Relaxed structures: Sc2O3

Films of Sc2O3 with (0001) faces were cut to different thicknesses. Each has the bulk's composition, and bare surfaces. The in-plane lattice was held at the bulk's, and all atoms relaxed.

The (0001) surface of Sc2O3 (P-3m1), 5.6 Å film, relaxed in r2SCAN (VASP):
5
Lattice="3.3761 0 0 -1.6881 2.9238 0 0 0 16.9162" pbc="T T F"
O 1.688 0.975 6.409
Sc 0 1.949 7.062
O 0 0 8.458
Sc 1.688 0.975 9.854
O 0 1.949 10.507

The (0001) surface of Sc2O3 (P-3m1), 5.6 Å film, relaxed in PBEsol (Quantum ESPRESSO):
5
Lattice="3.3546 0 0 -1.6773 2.9051 0 0 0 16.9162" pbc="T T F"
O 1.677 0.968 6.43
Sc 0 1.937 7.079
O 0 0 8.458
Sc 1.677 0.968 9.837
O 0 1.937 10.486

The (0001) surface of Sc2O3 (P-3m1), 11.1 Å film, relaxed in r2SCAN (VASP):
10
Lattice="3.3761 0 0 -1.6881 2.9238 0 0 0 22.4663" pbc="T T F"
O 1.688 0.975 6.375
Sc 0 1.949 7.027
O 0 0 8.424
Sc 1.688 0.975 9.82
O 0 1.949 10.403
O 1.688 0.975 12.063
Sc 0 1.949 12.646
O 0 0 14.043
Sc 1.688 0.975 15.44
O 0 1.949 16.092

The (0001) surface of Sc2O3 (P-3m1), 16.7 Å film, relaxed in r2SCAN (VASP):
15
Lattice="3.3761 0 0 -1.6881 2.9238 0 0 0 28.0163" pbc="T T F"
O 1.688 0.975 6.335
Sc 0 1.949 6.987
O 0 0 8.384
Sc 1.688 0.975 9.782
O 0 1.949 10.365
O 1.688 0.975 12.026
Sc 0 1.949 12.61
O 0 0 14.008
Sc 1.688 0.975 15.407
O 0 1.949 15.99
O 1.688 0.975 17.651
Sc 0 1.949 18.235
O 0 0 19.632
Sc 1.688 0.975 21.03
O 0 1.949 21.681

The (0001) surface of Sc2O3 (P-3m1), 16.7 Å film, relaxed in PBEsol (Quantum ESPRESSO):
15
Lattice="3.3546 0 0 -1.6773 2.9051 0 0 0 28.0163" pbc="T T F"
O 1.677 0.968 6.434
Sc 0 1.937 7.082
O 0 0 8.462
Sc 1.677 0.968 9.841
O 0 1.937 10.418
O 1.677 0.968 12.051
Sc 0 1.937 12.628
O 0 0 14.008
Sc 1.677 0.968 15.388
O 0 1.937 15.965
O 1.677 0.968 17.598
Sc 0 1.937 18.175
O 0 0 19.554
Sc 1.677 0.968 20.934
O 0 1.937 21.582
